Relaxed structures: CaSi2

The outermost plane of Ca on both faces of a (11-20) film of CaSi2 was replaced by Sr, Ba or La. The film has 15 atoms in its cell. They relaxed, at the in-plane lattice that an earlier step gave it.

A (11-20) film of CaSi2, about 10 Å thick, relaxed in PBE (Quantum ESPRESSO):
15
Lattice="4.9357 0 0 0 6.738 0 0 0 20.7833" pbc="T T F"
Si 2.482 1.189 6.282
Si 2.454 5.549 6.282
Ca 0 3.369 6.356
Ca 0 0 8.191
Si 2.223 2.203 8.405
Si 2.712 4.535 8.405
Si 2.919 1.106 10.392
Ca 0 3.369 10.392
Si 2.016 5.632 10.392
Si 2.223 2.203 12.378
Si 2.712 4.535 12.378
Ca 0 0 12.592
Ca 0 3.369 14.427
Si 2.482 1.189 14.501
Si 2.454 5.549 14.501

A (11-20) film of CaSi2, about 10 Å thick, with Sr for the outermost Ca, relaxed in PBE (Quantum ESPRESSO):
15
Lattice="4.9357 0 0 0 6.738 0 0 0 21.2193" pbc="T T F"
Sr 0 3.369 6.395
Si 2.481 1.17 6.52
Si 2.455 5.568 6.52
Ca 0 0 8.447
Si 2.218 2.204 8.632
Si 2.718 4.534 8.632
Si 2.934 1.102 10.61
Ca 0 3.369 10.61
Si 2.002 5.636 10.61
Si 2.218 2.204 12.588
Si 2.718 4.534 12.588
Ca 0 0 12.772
Si 2.481 1.17 14.699
Si 2.455 5.568 14.699
Sr 0 3.369 14.825

A (11-20) film of CaSi2, about 10 Å thick, with Ba for the outermost Ca, relaxed in PBE (Quantum ESPRESSO):
15
Lattice="4.9357 0 0 0 6.738 0 0 0 21.2193" pbc="T T F"
Ba 0 3.369 6.231
Si 2.483 1.152 6.545
Si 2.452 5.586 6.545
Ca 0 0 8.49
Si 2.207 2.209 8.638
Si 2.729 4.529 8.638
Si 2.941 1.102 10.61
Ca 0 3.369 10.61
Si 1.995 5.636 10.61
Si 2.207 2.209 12.581
Si 2.729 4.529 12.581
Ca 0 0 12.73
Si 2.483 1.152 14.674
Si 2.452 5.586 14.674
Ba 0 3.369 14.988

A (11-20) film of CaSi2, about 10 Å thick, with La for the outermost Ca, relaxed in PBE (Quantum ESPRESSO):
15
Lattice="4.9357 0 0 0 6.738 0 0 0 21.2193" pbc="T T F"
Si 2.634 1.19 6.522
Si 2.301 5.548 6.522
La 0 3.369 6.661
Ca 0 0 8.453
Si 2.184 2.209 8.618
Si 2.752 4.529 8.618
Si 2.905 1.113 10.61
Ca 0 3.369 10.61
Si 2.03 5.625 10.61
Si 2.184 2.209 12.601
Si 2.752 4.529 12.601
Ca 0 0 12.766
La 0 3.369 14.558
Si 2.634 1.19 14.698
Si 2.301 5.548 14.698
